Relaxed structures: Cu2CdSiS4

In Cu2CdSiS4, one Cd atom in 5 was replaced by Hg, Tl or Bi. All runs used one cell of 40 atoms, in which the atoms and the lattice relaxed.

Cu2CdSiS4 (I-42m), relaxed in r2SCAN+D3(BJ)-ATM:
{"group": "I-42m", "cell": {"a": 5.438, "c": 10.197}, "sites": [["Cd", "2a", 0, 0, 0], ["Cu", "4d", 0, 0.5, 0.25], ["S", "8i", 0.2188, 0.2188, 0.3702], ["Si", "2b", 0, 0, 0.5]]}

Hg substituting for Cd in Cu2CdSiS4 (I-42m), 1 in 5, relaxed in HSE06:
{"group": "I-4", "cell": {"a": 12.238, "c": 10.391}, "sites": [["Cd", "8g", 0.1, 0.7001, 0.5001], ["Cu", "2c", 0, 0.5, 0.25], ["Cu", "2d", 0, 0.5, 0.75], ["Cu", "8g", 0.0999, 0.2002, 0.2506], ["Cu", "8g", 0.1004, 0.2002, 0.7495], ["Hg", "2a", 0, 0, 0], ["S", "8g", 0.031, 0.3435, 0.873], ["S", "8g", 0.0435, 0.8692, 0.6269], ["S", "8g", 0.0566, 0.8302, 0.128], ["S", "8g", 0.0692, 0.3566, 0.3733], ["S", "8g", 0.2307, 0.744, 0.8732], ["Si", "2b", 0, 0, 0.5], ["Si", "8g", 0.0999, 0.7001, 0.9998]]}

Hg substituting for Cd in Cu2CdSiS4 (I-42m), 1 in 5, relaxed in PBEsol:
{"group": "I-4", "cell": {"a": 12.089, "c": 10.218}, "sites": [["Cd", "8g", 0.1002, 0.7002, 0.5003], ["Cu", "2c", 0, 0.5, 0.25], ["Cu", "2d", 0, 0.5, 0.75], ["Cu", "8g", 0.0997, 0.2003, 0.2508], ["Cu", "8g", 0.1006, 0.2003, 0.7493], ["Hg", "2a", 0, 0, 0], ["S", "8g", 0.0325, 0.344, 0.8687], ["S", "8g", 0.0439, 0.8677, 0.6312], ["S", "8g", 0.0562, 0.8314, 0.1327], ["S", "8g", 0.0675, 0.3561, 0.3693], ["S", "8g", 0.232, 0.7447, 0.8691], ["Si", "2b", 0, 0, 0.5], ["Si", "8g", 0.0998, 0.7, 0.9999]]}

Hg substituting for Cd in Cu2CdSiS4 (I-42m), 1 in 5, relaxed in r2SCAN:
{"group": "I-4", "cell": {"a": 12.207, "c": 10.257}, "sites": [["Cd", "8g", 0.1002, 0.7002, 0.5003], ["Cu", "2c", 0, 0.5, 0.25], ["Cu", "2d", 0, 0.5, 0.75], ["Cu", "8g", 0.0997, 0.2004, 0.2507], ["Cu", "8g", 0.1006, 0.2002, 0.7495], ["Hg", "2a", 0, 0, 0], ["S", "8g", 0.0313, 0.3436, 0.8703], ["S", "8g", 0.0436, 0.8689, 0.6295], ["S", "8g", 0.0566, 0.8301, 0.1311], ["S", "8g", 0.0686, 0.3565, 0.3709], ["S", "8g", 0.2308, 0.7442, 0.8707], ["Si", "2b", 0, 0, 0.5], ["Si", "8g", 0.0998, 0.6999, 0.9999]]}

Hg substituting for Cd in Cu2CdSiS4 (I-42m), 1 in 5, relaxed in r2SCAN+D3(BJ)-ATM:
{"group": "I-4", "cell": {"a": 12.164, "c": 10.204}, "sites": [["Cd", "8g", 0.1002, 0.7002, 0.5003], ["Cu", "2c", 0, 0.5, 0.25], ["Cu", "2d", 0, 0.5, 0.75], ["Cu", "8g", 0.0997, 0.2003, 0.2507], ["Cu", "8g", 0.1006, 0.2002, 0.7494], ["Hg", "2a", 0, 0, 0], ["S", "8g", 0.0315, 0.3436, 0.8701], ["S", "8g", 0.0436, 0.8688, 0.6298], ["S", "8g", 0.0566, 0.8302, 0.1314], ["S", "8g", 0.0685, 0.3565, 0.3707], ["S", "8g", 0.231, 0.7443, 0.8704], ["Si", "2b", 0, 0, 0.5], ["Si", "8g", 0.0998, 0.6999, 0.9998]]}

Tl substituting for Cd in Cu2CdSiS4 (I-42m), 1 in 5, spin-polarized, relaxed in HSE06:
{"group": "I-4", "cell": {"a": 12.371, "c": 10.284}, "sites": [["Cd", "8g", 0.1037, 0.7022, 0.5016], ["Cu", "2c", 0, 0.5, 0.25], ["Cu", "2d", 0, 0.5, 0.75], ["Cu", "8g", 0.0997, 0.2013, 0.7496], ["Cu", "8g", 0.1012, 0.2013, 0.2502], ["S", "8g", 0.031, 0.344, 0.8732], ["S", "8g", 0.0436, 0.8702, 0.6282], ["S", "8g", 0.0601, 0.8192, 0.1368], ["S", "8g", 0.0637, 0.3552, 0.3746], ["S", "8g", 0.2285, 0.7425, 0.8736], ["Si", "2b", 0, 0, 0.5], ["Si", "8g", 0.1, 0.6951, 0.0016], ["Tl", "2a", 0, 0, 0]]}

Tl substituting for Cd in Cu2CdSiS4 (I-42m), 1 in 5, spin-polarized, relaxed in PBEsol:
{"group": "I-4", "cell": {"a": 12.226, "c": 10.106}, "sites": [["Cd", "8g", 0.1042, 0.7026, 0.5014], ["Cu", "2c", 0, 0.5, 0.25], ["Cu", "2d", 0, 0.5, 0.75], ["Cu", "8g", 0.0999, 0.2013, 0.7497], ["Cu", "8g", 0.1012, 0.2013, 0.2502], ["S", "8g", 0.0329, 0.3446, 0.869], ["S", "8g", 0.0439, 0.8687, 0.6325], ["S", "8g", 0.06, 0.8195, 0.1424], ["S", "8g", 0.062, 0.3547, 0.3706], ["S", "8g", 0.2293, 0.7431, 0.8694], ["Si", "2b", 0, 0, 0.5], ["Si", "8g", 0.0995, 0.695, 0.0019], ["Tl", "2a", 0, 0, 0]]}

Tl substituting for Cd in Cu2CdSiS4 (I-42m), 1 in 5, spin-polarized, relaxed in r2SCAN:
{"group": "I-4", "cell": {"a": 12.351, "c": 10.137}, "sites": [["Cd", "8g", 0.1043, 0.7027, 0.502], ["Cu", "2c", 0, 0.5, 0.25], ["Cu", "2d", 0, 0.5, 0.75], ["Cu", "8g", 0.1003, 0.2012, 0.7498], ["Cu", "8g", 0.1007, 0.2016, 0.2501], ["S", "8g", 0.0315, 0.344, 0.8706], ["S", "8g", 0.0435, 0.87, 0.6311], ["S", "8g", 0.0605, 0.8181, 0.1411], ["S", "8g", 0.0629, 0.3552, 0.3727], ["S", "8g", 0.2281, 0.7429, 0.8712], ["Si", "2b", 0, 0, 0.5], ["Si", "8g", 0.0996, 0.695, 0.002], ["Tl", "2a", 0, 0, 0]]}

Tl substituting for Cd in Cu2CdSiS4 (I-42m), 1 in 5, spin-polarized, relaxed in r2SCAN+D3(BJ)-ATM:
{"group": "I-4", "cell": {"a": 12.309, "c": 10.081}, "sites": [["Cd", "8g", 0.1043, 0.7027, 0.5021], ["Cu", "2c", 0, 0.5, 0.25], ["Cu", "2d", 0, 0.5, 0.75], ["Cu", "8g", 0.1001, 0.2012, 0.7498], ["Cu", "8g", 0.1009, 0.2016, 0.2501], ["S", "8g", 0.0317, 0.3441, 0.8703], ["S", "8g", 0.0435, 0.8699, 0.6314], ["S", "8g", 0.0603, 0.8185, 0.1413], ["S", "8g", 0.0628, 0.3551, 0.3724], ["S", "8g", 0.2283, 0.7429, 0.8708], ["Si", "2b", 0, 0, 0.5], ["Si", "8g", 0.0996, 0.695, 0.0019], ["Tl", "2a", 0, 0, 0]]}

Bi substituting for Cd in Cu2CdSiS4 (I-42m), 1 in 5, spin-polarized, relaxed in HSE06:
{"group": "I-4", "cell": {"a": 12.455, "c": 10.173}, "sites": [["Bi", "2a", 0, 0, 0], ["Cd", "8g", 0.1061, 0.7038, 0.5026], ["Cu", "2c", 0, 0.5, 0.25], ["Cu", "2d", 0, 0.5, 0.75], ["Cu", "8g", 0.0978, 0.1983, 0.7533], ["Cu", "8g", 0.0998, 0.2007, 0.2474], ["S", "8g", 0.0311, 0.345, 0.8721], ["S", "8g", 0.0442, 0.8712, 0.6295], ["S", "8g", 0.0603, 0.3536, 0.375], ["S", "8g", 0.0611, 0.8158, 0.1299], ["S", "8g", 0.2291, 0.74, 0.8702], ["Si", "2b", 0, 0, 0.5], ["Si", "8g", 0.1018, 0.6899, 0.9987]]}

Bi substituting for Cd in Cu2CdSiS4 (I-42m), 1 in 5, spin-polarized, relaxed in PBEsol:
{"group": "I-4", "cell": {"a": 12.294, "c": 10.004}, "sites": [["Bi", "2a", 0, 0, 0], ["Cd", "8g", 0.1065, 0.7045, 0.4981], ["Cu", "2c", 0, 0.5, 0.25], ["Cu", "2d", 0, 0.5, 0.75], ["Cu", "8g", 0.0975, 0.1984, 0.246], ["Cu", "8g", 0.1005, 0.2005, 0.753], ["S", "8g", 0.0332, 0.3456, 0.1313], ["S", "8g", 0.0445, 0.8696, 0.3661], ["S", "8g", 0.0587, 0.3529, 0.6299], ["S", "8g", 0.0606, 0.8165, 0.8644], ["S", "8g", 0.2298, 0.7403, 0.134], ["Si", "2b", 0, 0, 0.5], ["Si", "8g", 0.1014, 0.6896, 0.0007]]}

Bi substituting for Cd in Cu2CdSiS4 (I-42m), 1 in 5, spin-polarized, relaxed in r2SCAN:
{"group": "I-4", "cell": {"a": 12.416, "c": 10.052}, "sites": [["Bi", "2a", 0, 0, 0], ["Cd", "8g", 0.1063, 0.7039, 0.4972], ["Cu", "2c", 0, 0.5, 0.25], ["Cu", "2d", 0, 0.5, 0.75], ["Cu", "8g", 0.0979, 0.1982, 0.2464], ["Cu", "8g", 0.1001, 0.2008, 0.7527], ["S", "8g", 0.0315, 0.345, 0.1302], ["S", "8g", 0.0441, 0.8708, 0.368], ["S", "8g", 0.06, 0.3536, 0.6275], ["S", "8g", 0.061, 0.8157, 0.8664], ["S", "8g", 0.2291, 0.7403, 0.1321], ["Si", "2b", 0, 0, 0.5], ["Si", "8g", 0.1016, 0.6901, 0.0009]]}

Bi substituting for Cd in Cu2CdSiS4 (I-42m), 1 in 5, spin-polarized, relaxed in r2SCAN+D3(BJ)-ATM:
{"group": "I-4", "cell": {"a": 12.375, "c": 9.988}, "sites": [["Bi", "2a", 0, 0, 0], ["Cd", "8g", 0.1065, 0.7041, 0.497], ["Cu", "2c", 0, 0.5, 0.25], ["Cu", "2d", 0, 0.5, 0.75], ["Cu", "8g", 0.0979, 0.1982, 0.2464], ["Cu", "8g", 0.1002, 0.2009, 0.7528], ["S", "8g", 0.0317, 0.345, 0.1305], ["S", "8g", 0.0442, 0.8707, 0.3675], ["S", "8g", 0.0596, 0.3534, 0.6277], ["S", "8g", 0.061, 0.8156, 0.8661], ["S", "8g", 0.2291, 0.7403, 0.1325], ["Si", "2b", 0, 0, 0.5], ["Si", "8g", 0.1015, 0.6899, 0.0009]]}
